Relaxed structures: Ti5MoBi2

In Ti5MoBi2, one Ti atom in 20 (14-fold site) was replaced by Hf or Ta. All runs used one cell of 32 atoms, in which the atoms and the lattice relaxed.

Ti5MoBi2 (I4/mmm), relaxed in r2SCAN:
{"group": "I4/mmm", "cell": {"a": 4.945, "c": 12.003}, "sites": [["Bi", "4e", 0, 0, 0.2494], ["Mo", "2b", 0, 0, 0.5], ["Ti", "2a", 0, 0, 0], ["Ti", "8g", 0, 0.5, 0.1157]]}

Ti5MoBi2 (I4/mmm), relaxed in PBEsol:
{"group": "I4/mmm", "cell": {"a": 4.891, "c": 11.942}, "sites": [["Bi", "4e", 0, 0, 0.25], ["Mo", "2b", 0, 0, 0.5], ["Ti", "2a", 0, 0, 0], ["Ti", "8g", 0, 0.5, 0.115]]}

Ti5MoBi2 (I4/mmm), relaxed in HSE06:
{"group": "I4/mmm", "cell": {"a": 4.925, "c": 11.92}, "sites": [["Bi", "4e", 0, 0, 0.2491], ["Mo", "2b", 0, 0, 0.5], ["Ti", "2a", 0, 0, 0], ["Ti", "8g", 0, 0.5, 0.1158]]}

Ti5MoBi2 (I4/mmm), relaxed in HISS:
{"group": "I4/mmm", "cell": {"a": 5.003, "c": 11.62}, "sites": [["Bi", "4e", 0, 0, 0.2462], ["Mo", "2b", 0, 0, 0.5], ["Ti", "2a", 0, 0, 0], ["Ti", "8g", 0, 0.5, 0.1153]]}

Hf substituting for Ti (14-fold site) in Ti5MoBi2 (I4/mmm), 1 in 20, relaxed in r2SCAN:
32
Lattice="-4.9592 4.9632 0 -4.9592 -4.9632 0 4.9592 0 12.0393" pbc="T T T"
Mo -2.48 -2.482 0.009
Ti -4.963 0 0.008
Ti 0.004 0 0.008
Mo -2.48 2.482 0.009
Ti -4.959 -2.482 1.395
Ti -7.439 0 1.39
Ti -2.48 0 1.402
Ti -4.959 2.482 1.395
Bi -2.48 -2.484 3.009
Bi -4.963 0 2.995
Bi 0.004 0 2.995
Bi -2.48 2.484 3.009
Ti -4.959 -2.482 4.618
Ti -7.439 0 4.62
Ti -2.48 0 4.572
Ti -4.959 2.482 4.618
Ti -2.48 -2.52 6.002
Mo -4.99 0 6.006
Mo 0.031 0 6.006
Ti -2.48 2.52 6.002
Ti 0 -2.482 7.405
Hf -2.48 0 7.416
Ti 2.48 0 7.406
Ti 0 2.482 7.405
Bi -2.48 -2.514 9.045
Bi -2.48 2.514 9.045
Bi -4.99 0 9.064
Bi 0.031 0 9.064
Ti -2.48 0 10.647
Ti 0 -2.482 10.659
Ti 2.48 0 10.668
Ti 0 2.482 10.659

Hf substituting for Ti (14-fold site) in Ti5MoBi2 (I4/mmm), 1 in 20, relaxed in PBEsol:
32
Lattice="-4.9064 4.9088 0 -4.9064 -4.9088 0 4.9064 0 11.9772" pbc="T T T"
Mo -2.453 -2.455 0.009
Ti -4.91 0 0.009
Ti 0.004 0 0.009
Mo -2.453 2.455 0.009
Ti -4.906 -2.454 1.379
Ti -7.36 0 1.373
Ti -2.453 0 1.387
Ti -4.906 2.454 1.379
Bi -2.453 -2.456 2.986
Bi -4.91 0 2.987
Bi 0.004 0 2.987
Bi -2.453 2.456 2.986
Ti -4.906 -2.454 4.602
Ti -7.36 0 4.603
Ti -2.453 0 4.558
Ti -4.906 2.454 4.602
Ti -2.453 -2.492 5.969
Mo -4.939 0 5.975
Mo 0.032 0 5.975
Ti -2.453 2.492 5.969
Ti 0 -2.454 7.359
Hf -2.453 0 7.371
Ti 2.453 0 7.358
Ti 0 2.454 7.359
Bi -2.453 -2.487 9.008
Bi -4.941 0 9.01
Bi 0.034 0 9.01
Bi -2.453 2.487 9.008
Ti 0 -2.454 10.613
Ti -2.453 0 10.595
Ti 2.453 0 10.624
Ti 0 2.454 10.613

Hf substituting for Ti (14-fold site) in Ti5MoBi2 (I4/mmm), 1 in 20, relaxed in HSE06:
32
Lattice="-4.9427 4.9454 0 -4.9427 -4.9454 0 4.9427 0 11.9541" pbc="T T T"
Mo -2.471 -2.472 0.01
Ti -9.878 0 0.008
Ti -4.95 0 0.008
Mo -2.471 2.472 0.01
Ti -4.943 -2.473 1.386
Ti -7.414 0 1.38
Ti -2.471 0 1.397
Ti -4.943 2.473 1.386
Bi -2.471 -2.475 2.99
Bi -4.948 0 2.97
Bi 0.005 0 2.97
Bi -2.471 2.475 2.99
Ti -2.471 0 4.527
Ti -4.943 -2.473 4.584
Ti -7.414 0 4.588
Ti -4.943 2.473 4.584
Ti -2.471 -2.515 5.956
Mo -4.976 0 5.962
Mo 0.033 0 5.962
Ti -2.471 2.515 5.956
Ti 0 -2.473 7.352
Hf -2.471 0 7.367
Ti 2.471 0 7.355
Ti 0 2.473 7.352
Bi -2.471 -2.508 8.98
Bi -4.976 0 9.003
Bi 0.033 0 9.003
Bi -2.471 2.508 8.98
Ti 0 -2.473 10.584
Ti -2.471 0 10.577
Ti 2.471 0 10.595
Ti 0 2.473 10.584

Hf substituting for Ti (14-fold site) in Ti5MoBi2 (I4/mmm), 1 in 20, relaxed in HISS:
32
Lattice="-5.0146 5.031 0 -5.0146 -5.031 0 5.0146 0 11.6529" pbc="T T T"
Mo -2.507 -2.503 0.012
Ti -5.003 0 0.005
Ti -0.012 0 0.005
Mo -2.507 2.503 0.012
Ti -5.015 -2.516 1.343
Ti -7.522 0 1.347
Ti -5.015 2.516 1.343
Ti -2.507 0 1.359
Bi -2.507 -2.522 2.949
Bi -5.023 0 2.863
Bi 0.009 0 2.863
Bi -2.507 2.522 2.949
Ti -2.507 0 4.401
Ti -5.015 -2.516 4.481
Ti -7.522 0 4.48
Ti -5.015 2.516 4.481
Ti -2.507 -2.556 5.808
Mo -5.042 0 5.815
Mo 0.027 0 5.815
Ti -2.507 2.556 5.808
Ti 0 -2.516 7.164
Hf -2.507 0 7.178
Ti 2.507 0 7.165
Ti 0 2.516 7.164
Bi -2.507 -2.562 8.712
Bi -2.507 2.562 8.712
Bi -5.032 0 8.804
Bi 0.017 0 8.804
Ti 0 -2.516 10.315
Ti -2.507 0 10.348
Ti 2.507 0 10.321
Ti 0 2.516 10.315

Ta substituting for Ti (14-fold site) in Ti5MoBi2 (I4/mmm), 1 in 20, relaxed in r2SCAN:
32
Lattice="-4.949 4.9505 0 -4.949 -4.9505 0 4.949 0 12.0096" pbc="T T T"
Mo -7.423 -2.469 -0.001
Ti -9.893 0 0.001
Ti -4.954 0 0.001
Mo -7.423 2.469 -0.001
Ti -4.949 -2.475 1.393
Ti -7.423 0 1.385
Ti -2.474 0 1.401
Ti -4.949 2.475 1.393
Bi -2.474 -2.478 3.01
Bi -4.95 0 2.994
Bi 0.001 0 2.994
Bi -2.474 2.478 3.01
Ti -4.949 -2.475 4.605
Ti -7.423 0 4.614
Ti -2.474 0 4.604
Ti -4.949 2.475 4.605
Ti -2.474 -2.477 6.01
Mo -4.951 0 6.006
Mo 0.002 0 6.006
Ti -2.474 2.477 6.01
Ta -2.474 0 7.349
Ti 0 -2.475 7.397
Ti 2.474 0 7.404
Ti 0 2.475 7.397
Bi -2.474 -2.49 9.007
Bi -4.96 0 9.025
Bi 0.011 0 9.025
Bi -2.474 2.49 9.007
Ti 0 -2.475 10.623
Ti -2.474 0 10.59
Ti 2.474 0 10.65
Ti 0 2.475 10.623

Ta substituting for Ti (14-fold site) in Ti5MoBi2 (I4/mmm), 1 in 20, relaxed in PBEsol:
32
Lattice="-4.8963 4.8976 0 -4.8963 -4.8976 0 4.8963 0 11.9502" pbc="T T T"
Mo -7.345 -2.443 0.001
Ti -9.788 0 0.001
Ti -4.901 0 0.001
Mo -7.345 2.443 0.001
Ti -4.896 -2.449 1.377
Ti -7.345 0 1.368
Ti -2.448 0 1.385
Ti -4.896 2.449 1.377
Bi -2.448 -2.451 2.986
Bi -4.897 0 2.987
Bi 0.001 0 2.987
Bi -2.448 2.451 2.986
Ti -4.896 -2.449 4.591
Ti -7.345 0 4.598
Ti -2.448 0 4.587
Ti -4.896 2.449 4.591
Ti -2.448 -2.453 5.978
Mo -4.902 0 5.974
Mo 0.006 0 5.974
Ti -2.448 2.453 5.978
Ta -2.448 0 7.306
Ti 0 -2.449 7.351
Ti 2.448 0 7.357
Ti 0 2.449 7.351
Bi -2.448 -2.466 8.972
Bi -4.911 0 8.974
Bi 0.014 0 8.974
Bi -2.448 2.466 8.972
Ti -2.448 0 10.547
Ti 0 -2.449 10.58
Ti 2.448 0 10.609
Ti 0 2.449 10.58

Ta substituting for Ti (14-fold site) in Ti5MoBi2 (I4/mmm), 1 in 20, relaxed in HSE06:
32
Lattice="-4.932 4.9334 0 -4.932 -4.9334 0 4.932 0 11.9185" pbc="T T T"
Mo -7.398 -2.459 -0.001
Ti -9.859 0 -0.001
Ti -4.937 0 -0.001
Mo -7.398 2.459 -0.001
Ti -4.932 -2.467 1.384
Ti -7.398 0 1.377
Ti -2.466 0 1.393
Ti -4.932 2.467 1.384
Bi -2.466 -2.471 2.99
Bi -4.932 0 2.967
Bi 0 0 2.967
Bi -2.466 2.471 2.99
Ti -4.932 -2.467 4.568
Ti -7.398 0 4.577
Ti -2.466 0 4.566
Ti -4.932 2.467 4.568
Ti -2.466 -2.471 5.964
Mo -4.936 0 5.959
Mo 0.004 0 5.959
Ti -2.466 2.471 5.964
Ti 0 -2.467 7.341
Ta -2.466 0 7.302
Ti 2.466 0 7.348
Ti 0 2.467 7.341
Bi -2.466 -2.482 8.936
Bi -2.466 2.482 8.936
Bi -4.943 0 8.959
Bi 0.011 0 8.959
Ti 0 -2.467 10.542
Ti -2.466 0 10.51
Ti 0 2.467 10.542
Ti 2.466 0 10.568

Ta substituting for Ti (14-fold site) in Ti5MoBi2 (I4/mmm), 1 in 20, relaxed in HISS:
32
Lattice="-4.9958 4.997 0 -4.9958 -4.997 0 4.9958 0 11.659" pbc="T T T"
Ti -9.982 0 0.004
Ti -5.005 0 0.004
Ti -4.996 -2.499 1.347
Ti -7.494 0 1.342
Ti -4.996 2.499 1.347
Ti -2.498 0 1.354
Bi -4.998 0 2.872
Bi 0.002 0 2.872
Bi -2.498 -2.51 2.954
Bi -2.498 2.51 2.954
Ti -2.498 0 4.443
Ti -4.996 -2.499 4.467
Ti -7.494 0 4.489
Ti -4.996 2.499 4.467
Ti -2.498 -2.488 5.832
Mo -4.987 0 5.835
Mo -0.008 0 5.835
Ti -2.498 2.488 5.832
Ta -2.498 0 7.118
Ti 0 -2.499 7.184
Ti 2.498 0 7.191
Ti 0 2.499 7.184
Bi -2.498 -2.507 8.713
Bi -2.498 2.507 8.713
Bi -5.005 0 8.796
Bi 0.01 0 8.796
Ti 0 -2.499 10.322
Ti -2.498 0 10.295
Ti 2.498 0 10.345
Ti 0 2.499 10.322
Mo -2.498 -2.489 11.658
Mo -2.498 2.489 11.658
